Gd4O4SeS (C2/m)

Gd4O4SeS was derived from Er2O2S (P-3m1) by replacing Er by Gd, then replacing 50% of the S by Se in an ordered pattern.

PBEsol: plane-wave DFT (our DFT code), gave the structure
HSE06: hybrid DFT (our DFT code), relaxed for itself
PBEsol+U: plane-wave DFT (VASP; U = 6 eV on Gd f), at the PBEsol geometry

Computing times, on virtual CPUs of a shared AMD EPYC server
Method | k-points | One run
PBEsol (our DFT code) | 6×6×6 | 2.9 min on 1 CPU
PBEsol+U (VASP) | 6×6×6 | not given
r2SCAN (our DFT code) | 6×6×6 | 1.7 min on 2 CPUs
mBEEF (VASP) | 6×6×6 | not given
HSE06 (our DFT code) | 4×4×4 | 85 s on 4 CPUs
RS-DDH (our DFT code) | 4×4×4 | 68 s on 4 CPUs
One run is the wall time to compute the 10-atom cell from scratch, at fixed geometry with those k-points, plus any analysis of its bands, orbitals and charges, which differs between methods. One run of RS-DDH (our DFT code) leaves out the run for its permittivity. Semilocal runs correct the energies, forces and stresses of HSE06 (our DFT code) for a coarse k-mesh, and a single run's time leaves them out.

The formation energy's elemental references include the S8 molecule. PBEsol: Without U the 4f levels lie too near the Fermi level. HSE06: An open 4f shell can settle in one of several states, which need not be the lowest. PBEsol+U: An open 4f shell can settle in one of several states. The HSE06 k-mesh is coarse, which can put its gap about 0.05 eV off. Bulk Gd4O4SeS was computed with parallel spins. At its relaxed geometry under PBEsol, the lower of two antiparallel starts ends within 15 meV per magnetic atom, so the true order is left open.

data_Gd4O4SeS
_symmetry_space_group_name_H-M 'C2/m'
_symmetry_Int_Tables_number 12
_cell_length_a 14.967
_cell_length_b 3.836
_cell_length_c 6.644
_cell_angle_alpha 90
_cell_angle_beta 116.35
_cell_angle_gamma 90
loop_
_atom_site_label
_atom_site_fract_x
_atom_site_fract_y
_atom_site_fract_z
O1 0.3138 0 0.6471
O2 0.8138 0 0.1471
Se1 0 0 0
S1 0 0.5 0.5
Gd1 0.1423 0 0.4776
Gd2 0.3571 0 0.0258

Method | Band gap (eV) | Formation energy (eV/atom) | Spin moment per atom (μB) | Volume per atom (Å³)
PBEsol | 1.61 | −3.180 | 2.80 | 17.09
HSE06 | 3.46 | −3.230 | 2.80 | 17.61
PBEsol+U | 2.21 | n/a | 2.80 | n/a

In PBEsol the valence edge is mainly Se p and S p; the conduction edge is mainly Gd f.

At 0 K, PBEsol finds no imaginary vibration at the zone centre. Its PBEsol energy of mixing from Gd2O2S and Gd2O2Se in the P-3m1 structure is +5 meV/atom.